Relaxed structures from a DFT study of Ba on Cu's site in Cu2O (Pn-3m)

They can include metastable forms and reference structures, such as a clean host or a free molecule. Learned potentials proposed many of the starting structures, and made any amorphous part.

A periodic cell (1 Ba, 35 Cu and 18 O atoms, charge +1), relaxed in r2SCAN:
54
Lattice="0 -4.2466 -8.4931 -8.4931 0 4.2466 -4.2466 8.4931 0" pbc="T T T"
Ba -0.508 -3.846 -8.313
O -3.295 1.104 -7.419
Cu -4.157 -2.163 -6.439
Cu -2.194 0.018 -6.413
Cu -4.276 2.055 -6.197
Cu -6.824 4.228 -5.958
O -5.259 -1.072 -5.451
O -1.137 -1.045 -5.343
O -9.637 3.148 -5.283
O -5.267 3.338 -5.336
Cu -2.183 -2.173 -4.325
Cu -4.305 0.054 -4.337
Cu -6.322 2.198 -4.323
Cu -8.478 -0.051 -4.231
Cu -10.625 2.062 -4.203
Cu -2.118 2.07 -4.22
Cu -8.595 4.217 -4.209
Cu -4.119 4.249 -4.212
Cu -6.115 -1.969 -4.104
O -7.379 1.094 -3.293
O -3.278 1.082 -3.199
O -7.491 5.295 -3.211
O -7.057 -2.898 -2.863
Cu -2.311 -0.287 -2.452
Cu -4.238 6.146 -2.271
Cu -8.45 2.08 -2.175
Cu -6.426 4.212 -2.177
Cu -4.26 -2.093 -2.113
Cu -6.334 0.1 -2.127
Cu -4.289 2.14 -2.092
Cu -10.374 4.348 -1.939
Cu -8.13 -1.847 -1.802
O -5.487 7.139 -1.418
O -5.389 3.189 -1.063
O -5.295 -0.98 -1.037
O -9.474 3.058 -1.014
Cu -6.516 6.144 -0.28
Cu -8.572 0.021 -0.012
Cu -4.221 0.061 0.021
Cu -6.407 2.075 -0.011
Cu -2.712 2.661 -0.022
Cu -8.481 4.198 0.042
Cu -4.416 4.351 -0.004
Cu -10.489 6.376 0.076
O -3.023 1.043 1.016
O -7.453 1.013 1.063
O -11.434 5.176 1.12
O -7.466 5.349 1.071
Cu -8.43 2.362 1.897
Cu -6.341 -0.051 2.048
Cu -6.391 4.229 2.055
Cu -8.502 6.423 2.139
Cu -10.453 4.073 2.223
O -9.484 2.944 3.342

A periodic cell (1 Ba, 35 Cu and 18 O atoms, charge +1), relaxed in r2SCAN:
54
Lattice="0 -4.2466 -8.4931 -8.4931 0 4.2466 -4.2466 8.4931 0" pbc="T T T"
Ba -0.523 -3.919 -8.266
O -3.275 1.041 -7.413
Cu -4.164 -2.198 -6.485
Cu -2.168 -0.058 -6.433
Cu -4.241 2.009 -6.188
Cu -6.889 4.182 -5.957
O -5.255 -1.096 -5.491
O -1.116 -1.126 -5.374
O -5.254 3.342 -5.421
O -9.671 3.124 -5.291
Cu -4.291 0.01 -4.364
Cu -6.283 2.202 -4.375
Cu -2.173 -2.22 -4.336
Cu -8.418 -0.083 -4.265
Cu -2.093 2.01 -4.252
Cu -4.106 4.199 -4.252
Cu -10.627 2.028 -4.192
Cu -8.61 4.177 -4.213
Cu -6.098 -2.009 -4.147
O -7.322 1.079 -3.336
O -3.249 1.021 -3.225
O -7.482 5.247 -3.23
O -7.022 -2.947 -2.897
Cu -2.264 -0.32 -2.452
Cu -4.21 6.099 -2.287
Cu -6.298 0.056 -2.17
Cu -8.419 2.038 -2.212
Cu -6.403 4.171 -2.204
Cu -4.25 2.092 -2.124
Cu -8.484 6.365 -2.133
Cu -10.337 4.296 -1.977
Cu -8.083 -1.885 -1.828
O -5.446 7.097 -1.42
O -5.29 -1.033 -1.055
O -5.352 3.15 -1.1
O -9.444 3.004 -1.037
Cu -6.498 6.102 -0.297
Cu -8.576 -0.032 -0.05
Cu -6.396 2.045 -0.062
Cu -2.678 2.608 -0.051
Cu -4.229 0.023 0.004
Cu -8.475 4.157 0.035
Cu -4.389 4.299 -0.018
Cu -10.484 6.325 0.066
O -7.447 0.977 0.998
O -3.024 1.002 0.99
O -11.422 5.108 1.102
O -7.48 5.338 1.056
Cu -8.4 2.284 1.904
Cu -6.37 -0.085 2.022
Cu -6.394 4.22 2.033
Cu -8.53 6.399 2.134
Cu -10.433 4.012 2.208
O -9.443 2.904 3.333

A periodic cell (1 Ba, 35 Cu and 18 O atoms, charge +1), relaxed in r2SCAN:
54
Lattice="0 -4.2466 -8.4931 -8.4931 0 4.2466 -4.2466 8.4931 0" pbc="T T T"
Ba -3.975 3.723 -8.229
O -3.232 1.265 -7.477
Cu -4.314 -2.123 -6.387
Cu -2.235 0.128 -6.42
Cu -6.397 0.079 -6.309
Cu -6.576 4.315 -6.21
Cu -4.294 1.639 -5.91
O -5.213 3.282 -5.502
O -5.337 -1.049 -5.321
O -1.278 -1.001 -5.333
O -9.815 3.245 -5.239
Cu -6.271 2.263 -4.361
Cu -2.277 -2.158 -4.298
Cu -8.588 4.23 -4.28
Cu -4.169 4.192 -4.274
Cu -4.282 -0.052 -4.167
Cu -8.321 -0.023 -4.21
Cu -10.103 1.624 -4.225
Cu -6.259 -1.908 -4.005
O -7.283 1.179 -3.257
O -3.235 1.12 -3.193
O -7.518 5.247 -3.188
O -7.17 -2.886 -2.784
Cu -4.478 6.114 -2.394
Cu -2.3 -0.151 -2.283
Cu -8.413 2.151 -2.177
Cu -4.28 -2.081 -2.133
Cu -6.321 0.099 -2.109
Cu -4.234 2.179 -2.091
Cu -6.402 4.206 -2.144
Cu -8.424 -1.892 -1.939
Cu -10.331 4.53 -1.769
O -5.623 7.098 -1.364
O -5.344 -1.025 -1.02
O -9.441 3.12 -1.005
O -5.281 3.245 -1.033
Cu -6.706 6.193 -0.2
Cu -8.614 0.013 -0.065
Cu -4.286 0.038 0.026
Cu -10.608 2.105 -0.016
Cu -6.37 2.158 -0.036
Cu -2.141 2.176 0.007
Cu -4.202 4.298 0.022
Cu -8.464 4.188 0.146
Cu -10.604 6.392 0.094
O -7.473 1.055 0.939
O -3.211 1.118 1.045
O -11.58 5.186 1.102
O -7.545 5.385 1.216
Cu -6.303 0.006 1.893
Cu -8.451 2.162 2.029
Cu -10.517 4.176 2.222
Cu -8.653 6.484 2.206
O -9.41 3.116 3.267

A periodic cell (1 Ba, 79 Cu and 40 O atoms, charge +1), relaxed in r2SCAN:
120
Lattice="4.2466 8.4931 8.4931 8.4931 -4.2466 8.4931 4.2466 8.4931 -8.4931" pbc="T T T"
Cu 4.265 8.512 -4.315
Cu 6.402 6.318 -4.218
Cu 6.478 10.661 -4.201
O 5.316 5.266 -3.181
O 5.324 9.574 -3.247
Cu 6.342 8.515 -2.16
Cu 6.335 12.664 -2.229
Cu 6.373 4.205 -2.115
Cu 4.263 6.361 -2.149
Cu 8.454 6.394 -2.087
Cu 8.561 10.566 -2.092
O 3.215 3.252 -1.168
O 7.354 7.461 -1.058
O 7.433 11.66 -1.13
Cu 4.284 4.272 -0.069
Cu 8.508 4.239 -0.009
Cu 6.333 6.357 -0.002
Cu 10.041 6.892 -0.023
Cu 8.341 8.606 0.001
Cu 6.372 10.617 -0.046
Cu 10.623 10.597 0.034
Cu 8.505 12.693 -0.044
Cu 2.387 2.275 0.138
Ba 12.191 4.607 0.218
O 9.684 5.258 0.981
O 5.306 9.569 1.028
O 9.572 13.738 1.037
O 5.365 1.054 1.105
O 5.328 5.265 1.071
O 9.476 9.6 1.064
O 1.454 1.293 1.35
Cu 8.557 6.303 2.027
Cu 2.195 4.313 2.117
Cu 4.234 6.34 2.085
Cu 6.368 8.481 2.063
Cu 10.544 8.48 2.064
Cu 8.428 10.636 2.148
Cu 10.63 12.68 2.104
Cu 8.485 2.148 2.166
Cu 4.353 2.162 2.183
Cu 6.359 4.2 2.153
Cu 8.537 14.7 2.218
Cu 2.419 0.111 2.327
Cu 13.125 6.621 2.403
Cu 10.127 4.221 2.535
O 11.75 3.289 2.981
O 7.474 7.395 3.058
O 11.59 7.381 3.107
O 3.26 3.249 3.203
O 11.677 11.61 3.168
O 7.378 11.7 3.204
O 3.318 -1.128 3.321
O 7.402 3.162 3.26
Cu 10.725 2.208 4.102
Cu 8.546 0.002 4.246
Cu 4.373 4.247 4.246
Cu 10.562 6.332 4.217
Cu 6.474 6.352 4.189
Cu 4.235 8.456 4.181
Cu 8.465 8.462 4.189
Cu 12.608 8.474 4.193
Cu 6.349 10.58 4.236
Cu 10.603 10.563 4.233
Cu 8.488 12.741 4.23
Cu 12.682 12.748 4.209
Cu 6.42 2.046 4.343
Cu 8.44 4.246 4.336
Cu 4.368 -0.05 4.382
O 9.64 1.159 5.178
O 13.742 9.486 5.216
O 5.508 5.247 5.287
O 5.298 9.486 5.275
O 9.519 9.503 5.278
O 13.719 13.831 5.288
O 9.523 5.331 5.363
O 5.456 0.96 5.473
Cu 14.656 12.447 6.045
Cu 8.554 -1.918 6.117
Cu 4.217 6.177 6.182
Cu 10.617 0.036 6.264
Cu 8.573 2.106 6.337
Cu 12.763 6.37 6.332
Cu 6.441 8.477 6.297
Cu 10.613 8.476 6.337
Cu 8.494 10.606 6.325
Cu 12.691 10.555 6.307
Cu 6.481 4.168 6.405
Cu 10.633 4.266 6.368
Cu 8.474 6.404 6.427
Cu 6.511 -0.173 6.485
O 15.706 11.364 7.088
O 11.698 3.182 7.395
O 11.689 7.422 7.387
O 11.701 11.649 7.428
O 7.507 3.081 7.472
O 7.41 7.469 7.488
O 7.506 -1.33 7.557
Cu 14.69 10.344 8.217
Cu 10.617 2.118 8.436
Cu 8.514 -0.091 8.489
Cu 8.522 4.21 8.504
Cu 12.741 4.255 8.463
Cu 6.438 6.289 8.506
Cu 10.636 6.373 8.462
Cu 8.526 8.501 8.537
Cu 12.695 8.478 8.501
Cu 10.653 10.6 8.513
O 9.567 1.04 9.495
O 9.568 5.322 9.522
O 13.741 9.551 9.573
Cu 8.492 2.084 10.568
Cu 10.62 4.237 10.562
Cu 12.743 6.357 10.611
Cu 14.836 8.505 10.607
Cu 8.553 6.348 10.653
Cu 10.654 8.462 10.653
O 11.652 3.152 11.623
O 11.716 7.401 11.721
Cu 10.56 2.048 12.625
Cu 10.631 6.349 12.77

A periodic cell (1 Ba, 79 Cu and 40 O atoms, charge +1), relaxed in r2SCAN:
120
Lattice="4.2466 8.4931 8.4931 8.4931 -4.2466 8.4931 4.2466 8.4931 -8.4931" pbc="T T T"
Cu 6.403 6.331 -4.219
Cu 6.47 10.664 -4.188
O 5.305 5.295 -3.177
O 5.304 9.58 -3.245
Cu 6.329 8.519 -2.167
Cu 6.363 4.223 -2.121
Cu 4.257 6.4 -2.15
Cu 8.45 6.397 -2.095
Cu 8.547 10.57 -2.072
O 3.194 3.261 -1.181
O 7.349 7.465 -1.065
O 7.423 11.671 -1.112
Cu 4.251 4.283 -0.07
Cu 6.384 2.122 0.008
Cu 8.479 4.26 -0.002
Cu 6.322 6.368 -0.011
Cu 10.033 6.887 -0.027
Cu 8.331 8.605 0.005
Cu 6.358 10.627 -0.032
Cu 8.481 12.709 -0.018
Cu 2.374 2.279 0.13
Cu 10.607 10.588 0.051
Ba 12.171 4.596 0.275
O 9.651 5.275 0.998
O 5.279 9.596 1.045
O 5.335 1.068 1.084
O 5.301 5.286 1.056
O 9.462 9.59 1.08
O 9.558 13.745 1.061
O 1.451 1.304 1.353
Cu 8.526 6.333 2.031
Cu 2.196 4.318 2.124
Cu 4.217 6.354 2.088
Cu 6.35 8.51 2.073
Cu 10.539 8.476 2.076
Cu 10.624 12.684 2.116
Cu 4.333 2.176 2.171
Cu 8.437 2.176 2.174
Cu 6.32 4.224 2.155
Cu 8.418 10.644 2.153
Cu 8.52 14.71 2.239
Cu 2.419 0.12 2.327
Cu 13.13 6.637 2.41
Cu 10.051 4.241 2.583
O 11.725 3.328 2.95
O 7.443 7.414 3.069
O 11.585 7.378 3.12
O 3.254 3.254 3.217
O 11.679 11.611 3.168
O 7.378 11.741 3.185
O 3.322 -1.124 3.313
O 7.348 3.181 3.272
Cu 10.708 2.249 4.089
Cu 12.743 4.276 4.164
Cu 10.546 6.332 4.228
Cu 6.438 6.37 4.197
Cu 8.453 8.469 4.193
Cu 12.602 8.474 4.206
Cu 6.342 10.631 4.219
Cu 10.602 10.568 4.232
Cu 8.475 12.783 4.223
Cu 12.685 12.751 4.207
Cu 8.531 0.032 4.257
Cu 4.366 4.257 4.261
Cu 4.366 -0.049 4.383
Cu 6.383 2.059 4.366
Cu 8.381 4.257 4.363
O 9.634 1.191 5.174
O 5.302 9.52 5.247
O 13.733 9.492 5.228
O 5.489 5.263 5.31
O 9.509 9.515 5.274
O 13.721 13.837 5.283
O 9.49 5.339 5.368
O 5.435 0.958 5.494
Cu 8.539 -1.947 6.146
Cu 14.665 12.472 6.064
Cu 4.212 6.202 6.218
Cu 10.612 0.066 6.255
Cu 8.557 2.113 6.346
Cu 12.747 6.381 6.334
Cu 14.81 8.417 6.279
Cu 6.408 8.489 6.289
Cu 10.589 8.482 6.344
Cu 8.48 10.619 6.314
Cu 12.684 10.571 6.311
Cu 6.458 4.17 6.418
Cu 10.615 4.282 6.368
Cu 8.445 6.423 6.425
Cu 6.505 -0.165 6.495
O 15.703 11.393 7.118
O 11.684 3.208 7.399
O 11.68 7.439 7.389
O 11.687 11.664 7.424
O 7.483 3.078 7.484
O 7.367 7.477 7.485
O 7.501 -1.326 7.568
Cu 14.669 10.356 8.216
Cu 10.611 2.128 8.437
Cu 8.513 -0.086 8.493
Cu 8.506 4.212 8.506
Cu 12.724 4.276 8.476
Cu 6.401 6.299 8.512
Cu 10.621 6.386 8.455
Cu 8.487 8.517 8.521
Cu 12.682 8.497 8.508
O 9.57 1.043 9.497
O 9.564 5.323 9.513
O 13.707 9.589 9.581
Cu 8.495 2.084 10.569
Cu 10.613 4.242 10.564
Cu 8.554 6.351 10.645
Cu 12.722 6.401 10.621
Cu 10.641 8.503 10.644
Cu 14.816 8.537 10.596
O 11.64 3.161 11.637
O 11.691 7.446 11.726
Cu 10.554 2.056 12.643
Cu 12.723 4.226 12.672
Cu 10.623 6.369 12.766

A periodic cell (1 Ba, 35 Cu and 18 O atoms, charge +1), relaxed in r2SCAN:
54
Lattice="0 -4.2466 -8.4931 -8.4931 0 4.2466 -4.2466 8.4931 0" pbc="T T T"
Ba -0.068 -4.232 -8.432
O -3.225 1.087 -7.483
Cu -4.21 -2.159 -6.406
Cu -2.168 0.034 -6.41
Cu -4.241 1.915 -6.188
Cu -6.553 4.249 -6.129
O -5.236 -1.038 -5.395
O -1.18 -1.015 -5.283
O -9.634 3.192 -5.322
O -5.251 3.204 -5.343
Cu -2.188 -2.198 -4.303
Cu -4.248 0.062 -4.3
Cu -10.458 1.948 -4.255
Cu -6.316 2.153 -4.272
Cu -8.52 4.205 -4.285
Cu -4.152 4.204 -4.257
Cu -8.472 0.035 -4.234
Cu -2.122 2.116 -4.248
Cu -6.131 -1.875 -4.051
O -7.368 1.087 -3.215
O -3.239 1.128 -3.192
O -7.479 5.244 -3.212
O -7.089 -2.81 -2.833
Cu -2.349 -0.231 -2.369
Cu -4.404 6.105 -2.372
Cu -8.462 2.102 -2.163
Cu -6.418 4.17 -2.166
Cu -4.241 -2.126 -2.132
Cu -6.311 0.081 -2.093
Cu -4.271 2.144 -2.082
Cu -8.287 -1.848 -1.87
Cu -10.371 4.465 -1.898
O -5.62 7.058 -1.427
O -5.248 -1 -1.052
O -9.499 3.109 -1.052
O -5.365 3.168 -1.041
Cu -6.596 6.112 -0.229
Cu -8.575 0.034 0.002
Cu -4.219 0.041 0.032
Cu -6.415 2.097 0.01
Cu -2.313 2.335 0.002
Cu -8.482 4.174 0.049
Cu -4.26 4.215 -0.019
Cu -10.527 6.435 0.044
O -11.536 5.25 1.023
O -7.478 1.045 1.074
O -3.093 1.05 1.063
O -7.491 5.288 1.128
Cu -6.231 0 1.924
Cu -8.485 2.308 1.952
Cu -6.366 4.245 2.114
Cu -8.518 6.407 2.143
Cu -10.546 4.205 2.152
O -9.502 3.15 3.236

A periodic cell (1 Ba, 35 Cu and 18 O atoms, charge +1), relaxed in HSE06:
54
Lattice="0 -4.2466 -8.4931 -8.4931 0 4.2466 -4.2466 8.4931 0" pbc="T T T"
Ba -0.552 -3.834 -8.284
O -3.258 1.073 -7.424
Cu -4.21 -2.161 -6.438
Cu -2.166 0.009 -6.39
Cu -4.254 2.093 -6.283
Cu -6.739 4.221 -6.005
O -5.279 -1.062 -5.436
O -1.118 -1.037 -5.306
O -9.636 3.167 -5.279
O -5.26 3.281 -5.323
Cu -2.173 -2.154 -4.296
Cu -4.292 0.024 -4.328
Cu -6.311 2.168 -4.293
Cu -8.449 -0.055 -4.24
Cu -10.665 2.107 -4.216
Cu -2.122 2.074 -4.23
Cu -8.586 4.224 -4.212
Cu -4.128 4.246 -4.23
Cu -6.173 -2.003 -4.149
O -7.376 1.079 -3.268
O -3.279 1.081 -3.217
O -7.493 5.302 -3.22
O -7.082 -2.919 -2.87
Cu -2.295 -0.213 -2.389
Cu -4.233 6.203 -2.257
Cu -8.44 2.072 -2.157
Cu -6.421 4.23 -2.185
Cu -4.273 -2.103 -2.125
Cu -6.32 0.075 -2.135
Cu -4.291 2.155 -2.135
Cu -10.414 4.3 -1.966
Cu -8.187 -1.881 -1.835
O -5.505 7.156 -1.387
O -5.353 3.219 -1.088
O -5.294 -1 -1.044
O -9.47 3.059 -1.012
Cu -6.516 6.188 -0.212
Cu -8.53 0.012 0.002
Cu -4.216 0.031 0.007
Cu -6.368 2.109 -0.035
Cu -2.648 2.597 -0.03
Cu -8.48 4.196 0.039
Cu -4.372 4.339 -0.017
Cu -10.499 6.377 0.067
O -7.406 1.038 1.031
O -3.087 1.04 1.04
O -11.475 5.205 1.102
O -7.485 5.337 1.084
Cu -8.429 2.235 1.974
Cu -6.376 -0.02 2.1
Cu -6.39 4.259 2.08
Cu -10.472 4.118 2.189
Cu -8.534 6.385 2.162
O -9.486 3.004 3.291

A periodic cell (1 Ba, 35 Cu and 18 O atoms, net moment 1 μB), relaxed in HSE06:
54
Lattice="0 -4.2466 -8.4931 -8.4931 0 4.2466 -4.2466 8.4931 0" pbc="T T T"
Ba -0.565 -3.948 -8.111
O -3.241 0.97 -7.382
Cu -4.161 -2.145 -6.473
Cu -2.107 -0.067 -6.369
Cu -4.193 2.03 -6.232
Cu -6.949 4.191 -5.892
O -5.253 -1.036 -5.485
O -5.223 3.346 -5.467
O -1.055 -1.092 -5.264
O -9.703 3.13 -5.251
Cu -6.27 2.236 -4.381
Cu -2.183 -2.175 -4.287
Cu -4.265 0.011 -4.334
Cu -4.102 4.239 -4.298
Cu -6.171 -1.99 -4.218
Cu -8.376 -0.053 -4.246
Cu -10.688 2.032 -4.187
Cu -2.109 2.032 -4.238
Cu -8.675 4.212 -4.168
O -7.309 1.13 -3.314
O -3.243 1.036 -3.197
O -7.574 5.342 -3.219
O -7.036 -2.915 -2.917
Cu -2.219 -0.225 -2.351
Cu -8.405 2.075 -2.181
Cu -4.257 2.164 -2.162
Cu -6.472 4.256 -2.233
Cu -4.179 6.175 -2.241
Cu -4.303 -2.051 -2.105
Cu -6.298 0.115 -2.149
Cu -10.405 4.29 -1.979
Cu -8.105 -1.864 -1.848
O -5.426 7.144 -1.351
O -5.363 3.252 -1.18
O -5.323 -0.964 -1.011
O -9.47 3.029 -1.03
Cu -6.514 6.158 -0.247
Cu -6.35 2.147 -0.094
Cu -2.612 2.584 -0.077
Cu -8.479 0.001 0.008
Cu -4.186 0.042 0.009
Cu -8.483 4.17 0.03
Cu -4.359 4.304 -0.044
Cu -10.501 6.367 0.081
O -3.02 1.032 1.017
O -7.35 1.061 0.993
O -11.456 5.149 1.09
O -7.515 5.348 1.065
Cu -8.366 2.153 2.045
Cu -6.383 4.284 2.043
Cu -6.386 -0.027 2.1
Cu -10.427 4.074 2.186
Cu -8.558 6.385 2.179
O -9.406 2.981 3.304

A periodic cell (1 Ba, 35 Cu and 18 O atoms, charge +1), relaxed in DD-RSH-CAM:
54
Lattice="0 -4.2466 -8.4931 -8.4931 0 4.2466 -4.2466 8.4931 0" pbc="T T T"
O -3.244 1.069 -7.43
Cu -4.212 -2.161 -6.433
Cu -2.156 0.016 -6.38
Cu -4.247 2.092 -6.302
Cu -6.724 4.212 -6.009
O -5.277 -1.068 -5.424
O -1.113 -1.022 -5.283
O -9.637 3.169 -5.288
O -5.259 3.252 -5.325
Cu -2.167 -2.153 -4.286
Cu -4.282 0.018 -4.325
Cu -6.306 2.144 -4.283
Cu -8.448 -0.052 -4.245
Cu -10.665 2.109 -4.226
Cu -2.12 2.08 -4.241
Cu -8.587 4.22 -4.221
Cu -4.14 4.238 -4.235
Cu -6.183 -2.009 -4.145
O -7.373 1.063 -3.252
O -3.269 1.083 -3.225
O -7.492 5.289 -3.23
O -7.112 -2.928 -2.884
Cu -2.291 -0.204 -2.372
Cu -8.436 2.069 -2.153
Cu -6.416 4.228 -2.188
Cu -4.251 6.215 -2.247
Cu -4.267 -2.116 -2.13
Cu -6.312 0.062 -2.121
Cu -4.285 2.155 -2.146
Cu -10.429 4.302 -1.978
Cu -8.207 -1.888 -1.838
O -5.51 7.168 -1.357
O -5.334 3.223 -1.093
O -5.276 -1.011 -1.039
O -9.476 3.068 -1.029
Cu -6.519 6.189 -0.192
Cu -8.519 0.026 0.018
Cu -4.211 0.028 0.015
Cu -6.354 2.119 -0.036
Cu -2.646 2.599 -0.035
Cu -8.483 4.195 0.028
Cu -4.363 4.346 -0.02
Cu -10.508 6.379 0.062
Ba -0.582 0.437 0.181
O -3.086 1.039 1.048
O -7.396 1.058 1.039
O -11.503 5.221 1.095
O -7.487 5.319 1.091
Cu -8.431 2.226 1.991
Cu -6.377 -0.009 2.105
Cu -6.387 4.252 2.088
Cu -10.48 4.141 2.174
Cu -8.542 6.374 2.159
O -9.488 3.024 3.272

A periodic cell (1 Ba, 35 Cu and 18 O atoms, net moment 1 μB), relaxed in DD-RSH-CAM:
54
Lattice="0 -4.2466 -8.4931 -8.4931 0 4.2466 -4.2466 8.4931 0" pbc="T T T"
Ba -0.593 -3.936 -8.091
O -3.222 0.953 -7.408
Cu -4.16 -2.159 -6.474
Cu -2.107 -0.07 -6.366
Cu -4.183 2.027 -6.28
Cu -6.939 4.175 -5.881
O -5.242 -1.047 -5.474
O -5.201 3.316 -5.479
O -9.687 3.14 -5.251
O -1.066 -1.073 -5.241
Cu -6.247 2.207 -4.374
Cu -2.186 -2.168 -4.272
Cu -4.256 0.012 -4.337
Cu -4.108 4.241 -4.309
Cu -6.183 -1.995 -4.219
Cu -8.371 -0.064 -4.25
Cu -10.686 2.039 -4.205
Cu -2.102 2.052 -4.244
Cu -8.665 4.225 -4.18
O -7.306 1.112 -3.305
O -3.245 1.057 -3.211
O -7.573 5.334 -3.216
O -7.06 -2.905 -2.912
Cu -2.229 -0.189 -2.336
Cu -8.405 2.067 -2.179
Cu -4.267 2.169 -2.175
Cu -6.466 4.257 -2.226
Cu -4.195 6.198 -2.236
Cu -4.31 -2.06 -2.108
Cu -6.292 0.102 -2.144
Cu -10.418 4.294 -1.987
Cu -8.147 -1.867 -1.854
O -5.452 7.163 -1.343
O -5.356 3.252 -1.171
O -5.314 -0.97 -1.009
O -9.463 3.044 -1.039
Cu -6.521 6.17 -0.221
Cu -6.336 2.144 -0.083
Cu -2.604 2.59 -0.084
Cu -8.48 0.013 0.019
Cu -4.179 0.038 0.006
Cu -8.486 4.174 0.032
Cu -4.348 4.291 -0.047
Cu -10.508 6.367 0.075
O -3.014 1.023 1.012
O -7.341 1.06 0.997
O -11.481 5.167 1.082
O -7.514 5.332 1.082
Cu -6.382 -0.019 2.11
Cu -8.365 2.122 2.058
Cu -6.375 4.274 2.059
Cu -10.426 4.091 2.164
Cu -8.566 6.368 2.18
O -9.398 2.987 3.278

A periodic cell (36 Cu and 18 O atoms), relaxed in DD-RSH-CAM:
54
Lattice="0 -4.2466 -8.4931 -8.4931 0 4.2466 -4.2466 8.4931 0" pbc="T T T"
Cu -0.011 -4.237 -8.488
O -3.192 1.07 -7.431
Cu -4.275 -2.124 -6.357
Cu -6.38 0.009 -6.365
Cu -2.133 0.004 -6.374
Cu -4.249 2.132 -6.365
Cu -6.379 4.255 -6.37
O -5.327 -1.052 -5.299
O -1.076 -1.059 -5.315
O -9.56 3.192 -5.315
O -5.312 3.199 -5.311
Cu -8.488 4.252 -4.255
Cu -6.387 -2.117 -4.243
Cu -2.13 -2.121 -4.247
Cu -8.501 0.011 -4.247
Cu -4.257 0.005 -4.238
Cu -10.62 2.129 -4.249
Cu -6.372 2.136 -4.243
Cu -2.13 2.134 -4.244
Cu -4.255 4.26 -4.239
O -7.441 -3.182 -3.18
O -7.442 1.078 -3.184
O -3.188 1.07 -3.184
O -7.428 5.309 -3.18
Cu -8.506 -2.123 -2.124
Cu -4.25 -2.122 -2.13
Cu -6.384 0.004 -2.13
Cu -2.131 0.011 -2.118
Cu -8.503 2.137 -2.121
Cu -4.248 2.126 -2.118
Cu -10.627 4.249 -2.122
Cu -6.366 4.25 -2.115
Cu -4.25 6.39 -2.117
O -5.319 -1.061 -1.077
O -9.565 3.195 -1.059
O -5.31 3.181 -1.054
O -5.317 7.445 -1.058
Cu -8.506 0.005 -0.007
Cu -4.264 -0.001 0.001
Cu -6.385 2.129 0.004
Cu -2.166 2.149 0.011
Cu -4.233 4.23 0.004
Cu -8.497 4.258 -0.002
Cu -10.63 6.382 -0.007
Cu -6.377 6.384 0.002
O -7.452 1.069 1.064
O -3.209 1.066 1.072
O -11.687 5.33 1.068
O -7.432 5.317 1.06
Cu -6.382 0.007 2.121
Cu -8.509 2.125 2.135
Cu -10.618 4.266 2.124
Cu -8.496 6.378 2.119
O -9.568 3.178 3.204
